Relaxed structures: MgCdZn6S8

One point defect at a time was put into MgCdZn6S8: S vacancy (next to 1 Cd and 3 Zn); Zn vacancy (site 1 of 3); Zn vacancy (site 2 of 3). The perfect cell has 32 atoms. Its lattice was held, and the atoms relaxed.

MgCdZn6S8 (P-42m), relaxed in r2SCAN:
{"group": "P-42m", "cell": {"a": 5.485, "c": 10.966}, "sites": [["Cd", "1c", 0, 0, 0.5], ["Mg", "1a", 0, 0, 0], ["S", "4n", 0.2557, 0.2557, 0.1267], ["S", "4n", 0.2631, 0.2631, 0.6327], ["Zn", "1b", 0.5, 0.5, 0.5], ["Zn", "1d", 0.5, 0.5, 0], ["Zn", "4m", 0, 0.5, 0.2474]]}

MgCdZn6S8 (P-42m), relaxed in PBEsol:
{"group": "P-42m", "cell": {"a": 5.452, "c": 10.9}, "sites": [["Cd", "1c", 0, 0, 0.5], ["Mg", "1a", 0, 0, 0], ["S", "4n", 0.2568, 0.2568, 0.1274], ["S", "4n", 0.2628, 0.2628, 0.6323], ["Zn", "1b", 0.5, 0.5, 0.5], ["Zn", "1d", 0.5, 0.5, 0], ["Zn", "4m", 0, 0.5, 0.2479]]}

A neutral S vacancy (next to 1 Cd and 3 Zn) in MgCdZn6S8 (P-42m), 32-atom cell, relaxed in r2SCAN:
31
Lattice="-5.4849 5.4849 0 -5.4849 -5.4849 0 5.4849 0 10.9661" pbc="T T T"
Zn -8.205 -2.72 -0.001
Zn -2.716 -2.716 0.037
Mg -5.426 0.059 0.128
S -1.326 1.444 1.378
S -4.041 4.159 1.378
S -3.955 -1.345 1.507
S -6.83 1.53 1.507
Zn -5.424 -2.702 2.753
Zn -2.536 0.032 2.824
Zn -8.187 0.061 2.753
Zn -5.453 2.949 2.824
S -6.918 -1.433 4.041
S -4 1.485 4.031
S -4.112 -4.112 4.082
Cd -0.494 -0.494 4.835
Cd -5.46 0.025 5.446
Zn -2.735 2.75 5.558
Zn -3.064 -3.064 5.78
S 1.307 -1.359 6.773
S -1.359 1.307 6.773
S -1.416 -4.064 6.986
S -4.064 -1.416 6.986
Zn 0.046 -2.652 8.243
Zn 2.653 -0.057 8.204
Zn -2.652 0.046 8.243
Zn -0.057 2.653 8.204
S -1.423 4.062 9.519
S -1.343 -1.343 9.636
S -4.035 1.45 9.554
S 1.409 1.409 9.585
Mg -5.471 0.014 10.892

A neutral S vacancy (next to 1 Cd and 3 Zn) in MgCdZn6S8 (P-42m), 32-atom cell, relaxed in PBEsol:
31
Lattice="-5.4519 5.4519 0 -5.4519 -5.4519 0 5.4519 0 10.8999" pbc="T T T"
Zn -8.157 -2.706 0.002
Zn -2.699 -2.699 0.037
Mg -5.392 0.06 0.137
S -1.322 1.438 1.378
S -4.014 4.13 1.378
S -3.919 -1.342 1.511
S -6.793 1.533 1.511
Zn -5.39 -2.686 2.739
Zn -8.138 0.062 2.739
Zn -2.509 0.025 2.823
Zn -5.427 2.943 2.823
S -6.877 -1.425 4.02
S -3.978 1.474 4.008
S -4.098 -4.098 4.064
Cd -0.485 -0.485 4.818
Cd -5.427 0.025 5.41
Zn -2.721 2.731 5.524
Zn -3.03 -3.03 5.732
S 1.288 -1.347 6.72
S -1.347 1.288 6.72
S -1.402 -4.042 6.941
S -4.042 -1.402 6.941
Zn 2.633 -0.054 8.142
Zn -0.054 2.633 8.142
Zn 0.044 -2.637 8.191
Zn -2.637 0.044 8.191
S -1.424 4.028 9.443
S -4.006 1.446 9.49
S 1.404 1.404 9.518
S -1.339 -1.339 9.575
Mg -5.443 0.008 10.821

A neutral Zn vacancy (site 1 of 3) in MgCdZn6S8 (P-42m), 32-atom cell, spin-polarized, relaxed in r2SCAN:
{"group": "I-4m2", "cell": {"a": 7.757, "c": 21.932}, "sites": [["Cd", "2a", 0, 0, 0], ["Cd", "2b", 0, 0, 0.5], ["Mg", "4e", 0, 0, 0.2446], ["S", "8i", 0, 0.231, 0.318], ["S", "8i", 0, 0.2601, 0.815], ["S", "8i", 0, 0.2607, 0.0678], ["S", "8i", 0, 0.2675, 0.563], ["Zn", "2d", 0, 0.5, 0.75], ["Zn", "4f", 0, 0.5, 0.0038], ["Zn", "16j", 0.2447, 0.2493, 0.6253]]}

A neutral Zn vacancy (site 1 of 3) in MgCdZn6S8 (P-42m), 32-atom cell, spin-polarized, relaxed in PBEsol (doubtful):
{"group": "I-4m2", "cell": {"a": 7.71, "c": 21.8}, "sites": [["Cd", "2a", 0, 0, 0], ["Cd", "2b", 0, 0, 0.5], ["Mg", "4e", 0, 0, 0.2497], ["S", "8i", 0, 0.2552, 0.3144], ["S", "8i", 0, 0.258, 0.8146], ["S", "8i", 0, 0.2614, 0.0666], ["S", "8i", 0, 0.2642, 0.5652], ["Zn", "2d", 0, 0.5, 0.75], ["Zn", "4f", 0, 0.5, 0.0014], ["Zn", "16j", 0.2449, 0.2484, 0.3727]]}

A neutral Zn vacancy (site 2 of 3) in MgCdZn6S8 (P-42m), 32-atom cell, spin-polarized, relaxed in r2SCAN:
31
Lattice="-5.4849 5.4849 0 -5.4849 -5.4849 0 5.4849 0 10.9661" pbc="T T T"
Mg -5.512 -5.421 0.038
Mg -5.458 -0.064 0.038
Zn -2.776 2.724 0.013
Zn -8.194 2.761 0.013
S -3.988 -1.405 1.411
S -6.858 1.389 1.375
S -1.497 1.405 1.411
S -4.112 4.096 1.375
Zn -8.227 0 2.688
Zn -5.485 2.742 2.718
Zn -2.742 0 2.752
S -3.961 -4.026 4
S -7.009 -1.459 4
S -1.408 -1.424 4.056
S -4.077 1.424 4.056
Cd -5.525 -0.09 5.438
Cd 0.04 0.09 5.438
Zn -2.71 -2.766 5.473
Zn -2.775 2.766 5.473
S -1.416 -4.068 6.939
S -4.027 -1.457 6.927
S 1.416 -1.417 6.939
S -1.458 1.457 6.927
Zn 0 2.742 8.244
Zn 0 -2.742 8.261
Zn -2.742 0 8.255
Zn 2.742 0 8.255
S -1.417 -1.418 9.584
S -4.067 1.418 9.584
S 1.378 1.385 9.566
S -1.378 4.1 9.566

A neutral Zn vacancy (site 2 of 3) in MgCdZn6S8 (P-42m), 32-atom cell, spin-polarized, relaxed in PBEsol (doubtful):
31
Lattice="-5.4519 5.4519 0 -5.4519 -5.4519 0 5.4519 0 10.8999" pbc="T T T"
Zn -2.712 -2.695 0.03
Zn -2.74 2.695 0.03
Mg -5.491 -5.365 0.062
Mg -5.413 -0.087 0.062
S -6.827 1.382 1.378
S -4.077 4.07 1.378
S -4.007 -1.461 1.461
S -1.445 1.461 1.461
Zn -8.178 0 2.708
Zn -2.726 0 2.684
Zn -5.452 2.726 2.703
S -3.981 -3.966 3.943
S -6.923 -1.486 3.943
S -1.404 -1.407 4.024
S -4.048 1.407 4.024
Zn -2.712 -2.756 5.419
Cd -5.5 -0.097 5.39
Cd 0.048 0.097 5.39
Zn -2.74 2.756 5.419
S -1.411 -4.045 6.879
S -4.008 -1.446 6.879
S 1.411 -1.407 6.879
S -1.444 1.446 6.879
Zn 0 -2.726 8.199
Zn -2.726 0 8.202
Zn 2.726 0 8.202
Zn 0 2.726 8.202
S -1.413 -1.416 9.517
S -4.039 1.416 9.517
S 1.377 1.377 9.516
S -1.377 4.075 9.516
